Relaxed structures: ZrTa2SiC4

In ZrTa2SiC4, one Zr atom in 4 was replaced by Y or Hf. All runs used one cell of 32 atoms, in which the atoms and the lattice relaxed.

ZrTa2SiC4 (P3m1), relaxed in r2SCAN+SOC:
{"group": "P3m1", "cell": {"a": 3.356, "c": 11.177}, "sites": [["C", "1a", 0, 0, 0.7661], ["C", "1b", "1/3", "2/3", 0.5205], ["C", "1b", "1/3", "2/3", 0.9781], ["C", "1c", "2/3", "1/3", 0.2367], ["Si", "1a", 0, 0, 0.9373], ["Ta", "1b", "1/3", "2/3", 0.1747], ["Ta", "1b", "1/3", "2/3", 0.7003], ["Zr", "1c", "2/3", "1/3", 0.4385]]}

Y substituting for Zr in ZrTa2SiC4 (P3m1), 1 in 4, relaxed in r2SCAN:
{"group": "P3m1", "cell": {"a": 6.737, "c": 11.215}, "sites": [["C", "1a", 0, 0, 0.2282], ["C", "1b", "1/3", "2/3", 0.5175], ["C", "1b", "1/3", "2/3", 0.9802], ["C", "1c", "2/3", "1/3", 0.7651], ["C", "3d", 0.1702, 0.3404, 0.7669], ["C", "3d", 0.3341, 0.167, 0.9746], ["C", "3d", 0.3532, 0.1766, 0.5281], ["C", "3d", 0.501, 0.0019, 0.2356], ["Si", "1c", "2/3", "1/3", 0.935], ["Si", "3d", 0.1681, 0.3362, 0.9379], ["Ta", "1b", "1/3", "2/3", 0.1749], ["Ta", "1b", "1/3", "2/3", 0.697], ["Ta", "3d", 0.3296, 0.1648, 0.7046], ["Ta", "3d", 0.3331, 0.1666, 0.1712], ["Y", "1a", 0, 0, 0.4397], ["Zr", "3d", 0.5026, 0.0051, 0.4379]]}

Y substituting for Zr in ZrTa2SiC4 (P3m1), 1 in 4, relaxed in PBEsol:
{"group": "P3m1", "cell": {"a": 6.701, "c": 11.168}, "sites": [["C", "1a", 0, 0, 0.2286], ["C", "1b", "1/3", "2/3", 0.5169], ["C", "1b", "1/3", "2/3", 0.9806], ["C", "1c", "2/3", "1/3", 0.7657], ["C", "3d", 0.17, 0.34, 0.7673], ["C", "3d", 0.3339, 0.167, 0.975], ["C", "3d", 0.3533, 0.1766, 0.5274], ["C", "3d", 0.501, 0.0021, 0.2354], ["Si", "1c", "2/3", "1/3", 0.9364], ["Si", "3d", 0.168, 0.336, 0.9388], ["Ta", "1b", "1/3", "2/3", 0.1752], ["Ta", "1b", "1/3", "2/3", 0.6964], ["Ta", "3d", 0.3303, 0.1652, 0.7045], ["Ta", "3d", 0.3333, 0.1666, 0.1712], ["Y", "1a", 0, 0, 0.4389], ["Zr", "3d", 0.5022, 0.0044, 0.4367]]}

Y substituting for Zr in ZrTa2SiC4 (P3m1), 1 in 4, relaxed in r2SCAN+SOC:
{"group": "P3m1", "cell": {"a": 6.734, "c": 11.218}, "sites": [["C", "1a", 0, 0, 0.228], ["C", "1b", "1/3", "2/3", 0.5178], ["C", "1b", "1/3", "2/3", 0.98], ["C", "1c", "2/3", "1/3", 0.7652], ["C", "3d", 0.17, 0.34, 0.7668], ["C", "3d", 0.3341, 0.167, 0.9749], ["C", "3d", 0.3529, 0.1764, 0.528], ["C", "3d", 0.5009, 0.0018, 0.2357], ["Si", "1c", "2/3", "1/3", 0.9351], ["Si", "3d", 0.168, 0.336, 0.9378], ["Ta", "1b", "1/3", "2/3", 0.1748], ["Ta", "1b", "1/3", "2/3", 0.6972], ["Ta", "3d", 0.33, 0.165, 0.7044], ["Ta", "3d", 0.3332, 0.1666, 0.1713], ["Y", "1a", 0, 0, 0.4393], ["Zr", "3d", 0.5024, 0.0049, 0.438]]}

Y substituting for Zr in ZrTa2SiC4 (P3m1), 1 in 4, relaxed in HSE06:
{"group": "P3m1", "cell": {"a": 6.723, "c": 11.185}, "sites": [["C", "1a", 0, 0, 0.2306], ["C", "1b", "1/3", "2/3", 0.5158], ["C", "1b", "1/3", "2/3", 0.9806], ["C", "1c", "2/3", "1/3", 0.7644], ["C", "3d", 0.1709, 0.3419, 0.7665], ["C", "3d", 0.3339, 0.167, 0.974], ["C", "3d", 0.3553, 0.1777, 0.5283], ["C", "3d", 0.5013, 0.0026, 0.2358], ["Si", "1c", "2/3", "1/3", 0.9346], ["Si", "3d", 0.1684, 0.3369, 0.938], ["Ta", "1b", "1/3", "2/3", 0.1752], ["Ta", "1b", "1/3", "2/3", 0.6954], ["Ta", "3d", 0.3289, 0.1644, 0.7049], ["Ta", "3d", 0.3321, 0.166, 0.1714], ["Y", "1a", 0, 0, 0.4422], ["Zr", "3d", 0.5034, 0.0069, 0.4374]]}

Y substituting for Zr in ZrTa2SiC4 (P3m1), 1 in 4, relaxed in HISS:
{"group": "P3m1", "cell": {"a": 6.709, "c": 11.145}, "sites": [["C", "1a", 0, 0, 0.2305], ["C", "1b", "1/3", "2/3", 0.5155], ["C", "1b", "1/3", "2/3", 0.9803], ["C", "1c", "2/3", "1/3", 0.7641], ["C", "3d", 0.1713, 0.3426, 0.7663], ["C", "3d", 0.3339, 0.167, 0.9736], ["C", "3d", 0.3548, 0.1774, 0.5287], ["C", "3d", 0.5013, 0.0027, 0.2361], ["Si", "1c", "2/3", "1/3", 0.9338], ["Si", "3d", 0.1686, 0.3372, 0.9374], ["Ta", "1b", "1/3", "2/3", 0.1751], ["Ta", "1b", "1/3", "2/3", 0.6956], ["Ta", "3d", 0.3285, 0.1642, 0.7052], ["Ta", "3d", 0.3319, 0.166, 0.1712], ["Y", "1a", 0, 0, 0.443], ["Zr", "3d", 0.5038, 0.0076, 0.4383]]}

Hf substituting for Zr in ZrTa2SiC4 (P3m1), 1 in 4, relaxed in r2SCAN:
{"group": "P3m1", "cell": {"a": 6.721, "c": 11.131}, "sites": [["C", "1a", 0, 0, 0.237], ["C", "1b", "1/3", "2/3", 0.5202], ["C", "1b", "1/3", "2/3", 0.9752], ["C", "1c", "2/3", "1/3", 0.7674], ["C", "3d", 0.0013, 0.5006, 0.2375], ["C", "3d", 0.1653, 0.3306, 0.7649], ["C", "3d", 0.327, 0.1635, 0.5189], ["C", "3d", 0.3327, 0.1663, 0.9786], ["Hf", "1a", 0, 0, 0.4366], ["Si", "1c", "2/3", "1/3", 0.939], ["Si", "3d", 0.1659, 0.3319, 0.9367], ["Ta", "1b", "1/3", "2/3", 0.1738], ["Ta", "1b", "1/3", "2/3", 0.7023], ["Ta", "3d", 0.3341, 0.1671, 0.1757], ["Ta", "3d", 0.3365, 0.1682, 0.6996], ["Zr", "3d", 0.0011, 0.5005, 0.4402]]}

Hf substituting for Zr in ZrTa2SiC4 (P3m1), 1 in 4, relaxed in PBEsol:
{"group": "P3m1", "cell": {"a": 6.685, "c": 11.089}, "sites": [["C", "1a", 0, 0, 0.2388], ["C", "1b", "1/3", "2/3", 0.5198], ["C", "1b", "1/3", "2/3", 0.9771], ["C", "1c", "2/3", "1/3", 0.7663], ["C", "3d", 0.0002, 0.5001, 0.2367], ["C", "3d", 0.1662, 0.3324, 0.7658], ["C", "3d", 0.3305, 0.1653, 0.5188], ["C", "3d", 0.3331, 0.1666, 0.9785], ["Hf", "1a", 0, 0, 0.4382], ["Si", "1c", "2/3", "1/3", 0.9387], ["Si", "3d", 0.1665, 0.3329, 0.9383], ["Ta", "1b", "1/3", "2/3", 0.1743], ["Ta", "1b", "1/3", "2/3", 0.7009], ["Ta", "3d", 0.3329, 0.1664, 0.1756], ["Ta", "3d", 0.3339, 0.167, 0.6998], ["Zr", "3d", 0.0003, 0.5001, 0.4378]]}

Hf substituting for Zr in ZrTa2SiC4 (P3m1), 1 in 4, relaxed in r2SCAN+SOC:
{"group": "P3m1", "cell": {"a": 6.713, "c": 11.147}, "sites": [["C", "1a", 0, 0, 0.2376], ["C", "1b", "1/3", "2/3", 0.52], ["C", "1b", "1/3", "2/3", 0.9759], ["C", "1c", "2/3", "1/3", 0.7673], ["C", "3d", 0.0011, 0.5005, 0.2374], ["C", "3d", 0.1654, 0.3309, 0.7651], ["C", "3d", 0.3273, 0.1636, 0.5191], ["C", "3d", 0.3328, 0.1664, 0.9789], ["Hf", "1a", 0, 0, 0.4368], ["Si", "1c", "2/3", "1/3", 0.9388], ["Si", "3d", 0.166, 0.332, 0.9368], ["Ta", "1b", "1/3", "2/3", 0.1738], ["Ta", "1b", "1/3", "2/3", 0.7017], ["Ta", "3d", 0.3338, 0.1669, 0.1757], ["Ta", "3d", 0.3361, 0.168, 0.6993], ["Zr", "3d", 0.0008, 0.5004, 0.4397]]}

Hf substituting for Zr in ZrTa2SiC4 (P3m1), 1 in 4, relaxed in HSE06:
{"group": "P3m1", "cell": {"a": 6.709, "c": 11.106}, "sites": [["C", "1a", 0, 0, 0.2356], ["C", "1b", "1/3", "2/3", 0.52], ["C", "1b", "1/3", "2/3", 0.9745], ["C", "1c", "2/3", "1/3", 0.7677], ["C", "3d", 0.0018, 0.5009, 0.2386], ["C", "3d", 0.1648, 0.3296, 0.7641], ["C", "3d", 0.3265, 0.1633, 0.5185], ["C", "3d", 0.3326, 0.1663, 0.9788], ["Hf", "1a", 0, 0, 0.4351], ["Si", "1c", "2/3", "1/3", 0.9394], ["Si", "3d", 0.1656, 0.3313, 0.9364], ["Ta", "1b", "1/3", "2/3", 0.1741], ["Ta", "1b", "1/3", "2/3", 0.703], ["Ta", "3d", 0.335, 0.1675, 0.176], ["Ta", "3d", 0.3377, 0.1688, 0.699], ["Zr", "3d", 0.0022, 0.5011, 0.4414]]}

Hf substituting for Zr in ZrTa2SiC4 (P3m1), 1 in 4, relaxed in HISS:
{"group": "P3m1", "cell": {"a": 6.696, "c": 11.069}, "sites": [["C", "1a", 0, 0, 0.2357], ["C", "1b", "1/3", "2/3", 0.5197], ["C", "1b", "1/3", "2/3", 0.9744], ["C", "1c", "2/3", "1/3", 0.7678], ["C", "3d", 0.0017, 0.5008, 0.2387], ["C", "3d", 0.1647, 0.3295, 0.7639], ["C", "3d", 0.326, 0.163, 0.5185], ["C", "3d", 0.3326, 0.1663, 0.9786], ["Hf", "1a", 0, 0, 0.4355], ["Si", "1c", "2/3", "1/3", 0.9391], ["Si", "3d", 0.1656, 0.3313, 0.9358], ["Ta", "1b", "1/3", "2/3", 0.1743], ["Ta", "1b", "1/3", "2/3", 0.7028], ["Ta", "3d", 0.3352, 0.1676, 0.1759], ["Ta", "3d", 0.3381, 0.1691, 0.6992], ["Zr", "3d", 0.0022, 0.5011, 0.4423]]}
